Relaxed structures: KNaZn2F6

Hydrostatic pressure was applied to KNaZn2F6. The atoms and the lattice relaxed at each pressure.

KNaZn2F6 (Fm-3m), unstable to distortion according to a learned potential, relaxed in PBE (GPAW):
{"group": "Fm-3m", "cell": {"a": 8.177}, "sites": [["F", "24d", 0, 0.25, 0.25], ["K", "4b", 0, 0, 0.5], ["Na", "4a", 0, 0, 0], ["Zn", "8c", 0.25, 0.25, 0.25]]}

KNaZn2F6 (Fm-3m), unstable to distortion according to a learned potential, relaxed in PBE+D3(BJ) (Quantum ESPRESSO):
{"group": "Fm-3m", "cell": {"a": 8.116}, "sites": [["F", "24d", 0, 0.25, 0.25], ["K", "4b", 0, 0, 0.5], ["Na", "4a", 0, 0, 0], ["Zn", "8c", 0.25, 0.25, 0.25]]}

KNaZn2F6 (Fm-3m), at 3 GPa, relaxed in PBE (GPAW):
{"group": "Fm-3m", "cell": {"a": 8.076}, "sites": [["F", "24d", 0, 0.25, 0.25], ["K", "4b", 0, 0, 0.5], ["Na", "4a", 0, 0, 0], ["Zn", "8c", 0.25, 0.25, 0.25]]}

KNaZn2F6 (Fm-3m), at 3 GPa, relaxed in PBE+D3(BJ) (Quantum ESPRESSO):
{"group": "Fm-3m", "cell": {"a": 8.02}, "sites": [["F", "24d", 0, 0.25, 0.25], ["K", "4b", 0, 0, 0.5], ["Na", "4a", 0, 0, 0], ["Zn", "8c", 0.25, 0.25, 0.25]]}

KNaZn2F6 (Fm-3m), at 6 GPa, relaxed in PBE (GPAW):
{"group": "Fm-3m", "cell": {"a": 7.99}, "sites": [["F", "24d", 0, 0.25, 0.25], ["K", "4b", 0, 0, 0.5], ["Na", "4a", 0, 0, 0], ["Zn", "8c", 0.25, 0.25, 0.25]]}

KNaZn2F6 (Fm-3m), at 6 GPa, relaxed in PBE+D3(BJ) (Quantum ESPRESSO):
{"group": "Fm-3m", "cell": {"a": 7.939}, "sites": [["F", "24d", 0, 0.25, 0.25], ["K", "4b", 0, 0, 0.5], ["Na", "4a", 0, 0, 0], ["Zn", "8c", 0.25, 0.25, 0.25]]}

KNaZn2F6 (Fm-3m), at 9 GPa, relaxed in PBE (GPAW):
{"group": "Fm-3m", "cell": {"a": 7.914}, "sites": [["F", "24d", 0, 0.25, 0.25], ["K", "4b", 0, 0, 0.5], ["Na", "4a", 0, 0, 0], ["Zn", "8c", 0.25, 0.25, 0.25]]}

KNaZn2F6 (Fm-3m), at 9 GPa, relaxed in PBE+D3(BJ) (Quantum ESPRESSO):
{"group": "Fm-3m", "cell": {"a": 7.868}, "sites": [["F", "24d", 0, 0.25, 0.25], ["K", "4b", 0, 0, 0.5], ["Na", "4a", 0, 0, 0], ["Zn", "8c", 0.25, 0.25, 0.25]]}

KNaZn2F6 (Fm-3m), at 12 GPa, relaxed in PBE (GPAW):
{"group": "Fm-3m", "cell": {"a": 7.848}, "sites": [["F", "24d", 0, 0.25, 0.25], ["K", "4b", 0, 0, 0.5], ["Na", "4a", 0, 0, 0], ["Zn", "8c", 0.25, 0.25, 0.25]]}

KNaZn2F6 (Fm-3m), at 12 GPa, relaxed in PBE+D3(BJ) (Quantum ESPRESSO):
{"group": "Fm-3m", "cell": {"a": 7.804}, "sites": [["F", "24d", 0, 0.25, 0.25], ["K", "4b", 0, 0, 0.5], ["Na", "4a", 0, 0, 0], ["Zn", "8c", 0.25, 0.25, 0.25]]}
